Relaxed structures: TaNbC2

Films of TaNbC2 with (10-10) faces were cut to different thicknesses. Each has the bulk's composition, and bare surfaces. The in-plane lattice was held at the bulk's, and all atoms relaxed.

The (10-10) surface of TaNbC2 (P-3m1), 8.1 Å film, relaxed in PBEsol:
12
Lattice="3.1103 0 0 0 5.5229 0 0 0 20.1829" pbc="T T F"
C 0 4.129 6.78
Ta 1.555 2.817 7.426
Nb 1.555 5.463 7.415
C 0 1.399 8.316
C 1.555 4.12 9.189
Nb 0 0 10.091
Ta 0 2.761 10.091
C 1.555 1.403 10.994
C 0 4.124 11.867
Nb 1.555 0.06 12.768
Ta 1.555 2.706 12.757
C 0 1.394 13.403

The (10-10) surface of TaNbC2 (P-3m1), 10.8 Å film, relaxed in PBEsol:
16
Lattice="3.1103 0 0 0 5.5229 0 0 0 22.8765" pbc="T T F"
C 0 4.124 6.787
Ta 1.555 2.813 7.433
Nb 1.555 5.46 7.421
C 0 1.394 8.319
C 1.555 4.117 9.185
Nb 0 0.003 10.09
Ta 0 2.739 10.093
C 1.555 1.407 10.986
C 0 4.116 11.891
Ta 1.555 2.784 12.783
Nb 1.555 5.52 12.787
C 0 1.406 13.691
C 1.555 4.129 14.557
Ta 0 2.71 15.443
Nb 0 0.063 15.456
C 1.555 1.399 16.09

The (10-10) surface of TaNbC2 (P-3m1), 13.5 Å film, relaxed in PBEsol:
20
Lattice="3.1103 0 0 0 5.5229 0 0 0 25.5701" pbc="T T F"
C 0 4.128 6.781
Ta 1.555 2.817 7.424
Nb 1.555 5.464 7.423
C 0 1.396 8.311
C 1.555 4.124 9.182
Nb 0 0.009 10.102
Ta 0 2.75 10.077
C 1.555 1.411 10.986
C 0 4.11 11.883
Nb 1.555 0 12.785
Ta 1.555 2.761 12.785
C 0 1.413 13.687
C 1.555 4.112 14.584
Ta 0 2.772 15.493
Nb 0 5.514 15.468
C 1.555 1.399 16.388
C 0 4.127 17.259
Nb 1.555 0.059 18.147
Ta 1.555 2.706 18.146
C 0 1.395 18.789

The (10-10) surface of TaNbC2 (P-3m1), 16.2 Å film, relaxed in PBEsol:
24
Lattice="3.1103 0 0 0 5.5229 0 0 0 28.2637" pbc="T T F"
C 0 4.13 6.78
Ta 1.555 2.818 7.423
Nb 1.555 5.466 7.42
C 0 1.399 8.312
C 1.555 4.126 9.18
Nb 0 0.009 10.099
Ta 0 2.75 10.078
C 1.555 1.412 10.979
C 0 4.115 11.882
Nb 1.555 0.004 12.797
Ta 1.555 2.769 12.78
C 0 1.41 13.688
C 1.555 4.113 14.576
Ta 0 2.753 15.484
Nb 0 5.519 15.466
C 1.555 1.408 16.382
C 0 4.111 17.284
Ta 1.555 2.773 18.186
Nb 1.555 5.514 18.165
C 0 1.397 19.083
C 1.555 4.124 19.952
Nb 0 0.057 20.844
Ta 0 2.705 20.841
C 1.555 1.393 21.483
